Relaxed structures: WMoN

Films of WMoN with (110) faces were cut to different thicknesses. Each has the bulk's composition, and bare surfaces. The in-plane lattice was held at the bulk's, and all atoms relaxed.

WMoN (I41md), relaxed in PBEsol (VASP):
{"group": "I4_1md", "cell": {"a": 4.236, "c": 7.931}, "sites": [["Mo", "4a", 0, 0, 0.2634], ["N", "4a", 0, 0, 0.9999], ["W", "4a", 0, 0, 0.7367]]}

WMoN (I41md), relaxed in PBE (SIESTA):
{"group": "I4_1md", "cell": {"a": 4.288, "c": 7.978}, "sites": [["Mo", "4a", 0, 0, 0.2653], ["N", "4a", 0, 0, 0.9997], ["W", "4a", 0, 0, 0.735]]}

The (110) surface of WMoN (I41md), 4.5 Å film, relaxed in PBEsol (VASP):
9
Lattice="4.9693 -0.0004 0 -1.3585 4.78 0 0 0 15.9921" pbc="T T F"
N 0.241 3.587 6.393
W 1.808 2.505 6.699
Mo 3.613 4.664 6.659
N 0.891 1.204 7.996
Mo 4.226 2.438 7.996
W 1.174 4.744 7.996
Mo 1.917 2.42 9.334
W 3.501 4.746 9.293
N 3.39 1.177 9.599

The (110) surface of WMoN (I41md), 4.5 Å film, relaxed in PBE (SIESTA):
9
Lattice="5.01 0.0147 0 -1.3551 4.8233 0 0 0 15.9921" pbc="T T F"
N 0.257 3.623 6.354
Mo 3.638 4.703 6.638
W 1.843 2.554 6.693
N 0.906 1.216 7.996
Mo 4.274 2.471 7.996
W 1.193 4.798 7.996
W 3.529 4.787 9.299
Mo 1.953 2.472 9.354
N 3.423 1.196 9.638

The (110) surface of WMoN (I41md), 6.0 Å film, relaxed in PBEsol (VASP):
12
Lattice="4.9693 -0.0004 0 -1.3585 4.78 0 0 0 17.4882" pbc="T T F"
N 0.246 3.588 6.311
W 1.743 2.464 6.71
Mo -1.289 4.698 6.676
N 0.894 1.194 8.029
Mo 4.197 2.469 7.963
W 1.198 4.705 7.98
N 3.379 1.194 9.459
Mo 1.713 2.47 9.526
W -1.287 4.705 9.508
W 4.228 2.464 10.778
Mo 1.195 4.697 10.812
N 2.731 3.588 11.177

The (110) surface of WMoN (I41md), 6.0 Å film, relaxed in PBE (SIESTA):
12
Lattice="5.01 0.0147 0 -1.3551 4.8233 0 0 0 17.4882" pbc="T T F"
N 0.266 3.628 6.267
W 1.766 2.492 6.696
Mo -1.292 4.744 6.654
Mo 4.226 2.513 7.941
N 0.91 1.207 8.024
W 1.229 4.746 7.97
N 3.415 1.214 9.464
Mo 1.721 2.506 9.547
W -1.276 4.739 9.519
W 4.271 2.499 10.793
Mo 1.213 4.751 10.834
N 2.771 3.635 11.221

The (110) surface of WMoN (I41md), 7.5 Å film, relaxed in PBEsol (VASP):
15
Lattice="4.9693 -0.0004 0 -1.3585 4.78 0 0 0 18.9843" pbc="T T F"
N 0.235 3.582 6.306
Mo -1.307 4.668 6.643
W 1.757 2.505 6.679
N 0.887 1.195 7.985
Mo 4.226 2.478 8.015
W 1.186 4.712 8.016
N 3.402 1.183 9.492
Mo 1.704 2.466 9.492
W -1.244 4.693 9.492
Mo 2.382 0.037 10.969
W -0.598 2.351 10.969
N 2.704 3.6 10.999
W 1.681 2.404 12.306
Mo -1.237 4.761 12.342
N 0.229 3.575 12.678

The (110) surface of WMoN (I41md), 7.5 Å film, relaxed in PBE (SIESTA):
15
Lattice="5.01 0.0147 0 -1.3551 4.8233 0 0 0 18.9843" pbc="T T F"
N 0.251 3.617 6.255
Mo -1.314 4.707 6.611
W 1.784 2.539 6.651
N 0.901 1.208 7.964
Mo 4.26 2.521 7.994
W 1.217 4.757 7.998
N 3.436 1.204 9.492
Mo 1.713 2.506 9.492
W -1.231 4.729 9.492
Mo 2.394 0.051 10.991
W -0.589 2.367 10.986
N 2.739 3.641 11.02
W 1.7 2.428 12.333
Mo -1.232 4.815 12.374
N 0.244 3.608 12.729
